Relaxed structures: MnPd6Au2

In MnPd6Au2, every Mn atom was replaced by Cr or Re. Each began in the structure of MnPd6Au2, and the atoms and the lattice relaxed within its symmetry.

MnPd6Au2 (C2/m), spin-polarized, relaxed in r2SCAN (VASP):
{"group": "C2/m", "cell": {"a": 8.825, "b": 3.98, "c": 8.348, "beta": 107.78}, "sites": [["Au", "4i", 0.1667, 0.5, 0.2217], ["Mn", "2a", 0, 0, 0], ["Pd", "4i", 0.0003, 0, 0.6689], ["Pd", "4i", 0.165, 0.5, 0.5553], ["Pd", "4i", 0.166, 0.5, 0.8904]]}

CrPd6Au2 (C2/m), spin-polarized, relaxed in r2SCAN (VASP):
{"group": "C2/m", "cell": {"a": 8.802, "b": 3.99, "c": 8.326, "beta": 107.61}, "sites": [["Au", "4i", 0.1683, 0.5, 0.2227], ["Cr", "2a", 0, 0, 0], ["Pd", "4i", 0.0007, 0, 0.3305], ["Pd", "4i", 0.1648, 0.5, 0.5552], ["Pd", "4i", 0.165, 0.5, 0.8909]]}
